AlYGaSn (Pmmm)

This crystal was built from MgYGaSn (Pmmm) by replacing Mg by Al.

The DFT code relaxed the cell in r2SCAN, with the DFT code's soft PAW datasets, plane waves to 500 eV, Gaussian smearing of 0.1 eV. A copy was also relaxed with PBEsol.

Computing times, on virtual CPUs of a shared Intel Xeon server
Method | k-points | One run
r2SCAN | 8×8×8 | 80 s on 1 CPU
PBEsol | 8×8×8 | 51 s on 1 CPU
r2SCAN+rVV10 | 8×8×8 | 44 s on 1 CPU
HSE06 | 7×7×7 | 88 s on 2 CPUs
One run is the wall time to compute the 4-atom cell from scratch, at fixed geometry with those k-points, plus any analysis of its bands, orbitals and charges, which differs between methods.

A machine-learned potential finds that this structure, once disturbed, distorts and gains at least 13 meV per atom. The plasma energy is the unscreened one, from the bands' slopes on the Fermi surface, which was sampled on a fine grid of its own, and not on the k-mesh. It is not the plasmon's energy, which is shifted by transitions between bands. Among metals that have been measured, Drude fits to optical data mostly come within 10% of such values for simple and noble metals. They are up to about 40% lower for transition metals and their compounds, and lower still for strongly correlated ones. The mean over directions is a root mean square. The product ρλ of resistivity and mean free path follows from the Fermi surface alone, which was sampled on a fine grid of its own, and not on the k-mesh. It assumes one mean free path λ for all electrons, and gives neither ρ nor λ by itself. The smaller it is, the less resistivity a thin film's or wire's surfaces add. As a guide to real films it is rough: among metals that have been measured, fits to resistivity against thickness match it for some, and are larger for most, at times tenfold. The mean over directions is a harmonic one.

The crystal is orthorhombic (Pmmm). Its primitive cell in POSCAR format:
AlYGaSn
1.0
4.276 0 0
0 4.2583 0
0 0 4.7102
Al Ga Y Sn
1 1 1 1
Direct
0 0.5 0.5
0.5 0.5 0
0 0 0
0.5 0 0.5

At 0 K, PBEsol finds no imaginary vibration at the zone centre, though the machine-learned potential MACE-MPA-0 finds it unstable, with imaginary vibration in a supercell of 32 atoms (down to 45i cm⁻¹).

Property | Method and value
Formation energy (eV/atom) | r2SCAN gives −0.453, PBEsol gives −0.505
Volume per atom (Å³) | r2SCAN gives 21.44, PBEsol gives 20.88
Drude plasma energy (mean over directions), in eV | r2SCAN gives 5.88, PBEsol gives 5.79
Resistivity times mean free path, ρλ (mean over directions), in 10⁻¹⁶ Ω m² | r2SCAN gives 14.7, PBEsol gives 14.0

It has no band gap in r2SCAN. It has none in HSE06 either.